Relaxed structures: TiSi2C3

In TiSi2C3, one Si atom in 10 was replaced by Al or Ga. All runs used one cell of 30 atoms, in which the atoms and the lattice relaxed.

TiSi2C3 (Imm2), relaxed in r2SCAN (our DFT code):
{"group": "Imm2", "cell": {"a": 3.14, "b": 9.579, "c": 4.488}, "sites": [["C", "2a", 0, 0, 0.0296], ["C", "4d", 0, 0.3231, 0.987], ["Si", "4d", 0, 0.1689, 0.2497], ["Ti", "2b", 0, 0.5, 0.2473]]}

TiSi2C3 (started in Imm2), relaxed in MS0 (VASP):
{"group": "Cm", "cell": {"a": 5.483, "b": 9.599, "c": 3.145, "beta": 124.9}, "sites": [["C", "2a", 0.4687, 0.5, 0.9676], ["C", "4b", 0.0137, 0.3224, 0.0147], ["Si", "4b", 0.2505, 0.331, 0.7508], ["Ti", "2a", 0.253, 0, 0.7514]]}

Al substituting for Si in TiSi2C3 (Imm2), 1 in 10, relaxed in r2SCAN (our DFT code):
30
Lattice="-4.7192 4.8017 2.255 4.7221 4.8051 -2.2564 -6.2956 -0.0012 -4.5143" pbc="T T T"
Ti -3.152 4.796 -5.627
Ti -0.002 4.796 -5.602
C -6.266 3.135 -4.45
C -3.143 3.088 -4.456
C -3.167 6.497 -4.478
C -6.301 6.415 -4.428
Si -7.849 3.187 -3.389
Si -4.708 3.18 -3.375
Si -1.581 3.174 -3.379
Si -7.861 6.406 -3.374
Si -4.731 6.402 -3.386
Si -1.59 6.422 -3.402
C -7.875 4.792 -2.381
C -4.71 4.789 -2.38
C -1.592 4.806 -2.415
C 1.575 4.807 -2.409
C -1.669 7.907 -2.266
C -4.715 1.704 -2.194
C -1.549 1.7 -2.199
C -4.748 7.878 -2.2
Si -3.132 1.621 -1.132
Si 0.011 1.65 -1.104
Ti -6.295 4.793 -1.099
Ti -3.143 4.812 -1.1
Ti -0.009 4.807 -1.127
Si -3.166 7.984 -1.136
Al 0.006 8.001 -1.134
C 0.006 0.095 -0.062
C -3.043 3.118 -0.015
C -3.142 6.519 0.066

Al substituting for Si in TiSi2C3 (Imm2), 1 in 10, relaxed in MS0 (VASP):
30
Lattice="-4.7099 4.8048 2.2618 4.7175 4.8138 -2.2652 -6.2937 -0.0034 -4.5454" pbc="T T T"
Ti -3.157 4.799 -5.663
Ti -0.006 4.807 -5.633
C -6.262 3.131 -4.477
C -3.139 3.086 -4.48
C -6.292 6.431 -4.457
C -3.162 6.507 -4.504
Si -7.844 3.184 -3.409
Si -4.705 3.179 -3.397
Si -1.577 3.173 -3.398
Si -7.851 6.412 -3.401
Si -4.725 6.415 -3.409
Si -1.589 6.431 -3.425
C -7.863 4.796 -2.415
C -4.71 4.796 -2.419
C -1.6 4.811 -2.445
C 1.564 4.813 -2.429
C -1.668 7.911 -2.284
C -4.706 1.709 -2.206
C -1.544 1.704 -2.21
C -4.734 7.888 -2.216
Si -3.126 1.621 -1.139
Si 0.012 1.655 -1.108
Ti -6.29 4.797 -1.111
Ti -3.15 4.813 -1.108
Ti -0.021 4.814 -1.128
Si -3.156 7.988 -1.141
Al 0.01 8.014 -1.139
C 0.006 0.098 -0.073
C -3.031 3.113 -0.018
C -3.134 6.525 0.066

Ga substituting for Si in TiSi2C3 (Imm2), 1 in 10, relaxed in r2SCAN (our DFT code):
30
Lattice="-4.7241 4.8081 2.2571 4.7276 4.8106 -2.2551 -6.3011 -0.0032 -4.5121" pbc="T T T"
Ti -3.156 4.802 -5.624
Ti 0.003 4.803 -5.598
C -3.148 3.092 -4.454
C -3.172 6.505 -4.474
C -6.268 3.142 -4.448
C -6.307 6.409 -4.412
Si -7.845 3.189 -3.383
Si -4.71 3.183 -3.371
Si -1.585 3.177 -3.378
Si -7.875 6.413 -3.366
Si -4.731 6.409 -3.376
Si -1.593 6.418 -3.401
C -7.879 4.796 -2.377
C -4.714 4.792 -2.376
C -1.594 4.808 -2.411
C 1.579 4.81 -2.41
C -1.692 7.907 -2.272
C -4.719 1.706 -2.188
C -1.549 1.701 -2.201
C -4.754 7.889 -2.196
Si -3.13 1.615 -1.136
Si 0.012 1.662 -1.106
Ti -6.298 4.797 -1.096
Ti -3.146 4.816 -1.096
Ti -0.007 4.813 -1.13
Si -3.178 7.991 -1.129
Ga 0.006 8.016 -1.136
C 0.008 0.118 -0.056
C -3.026 3.112 -0.021
C -3.146 6.526 0.069
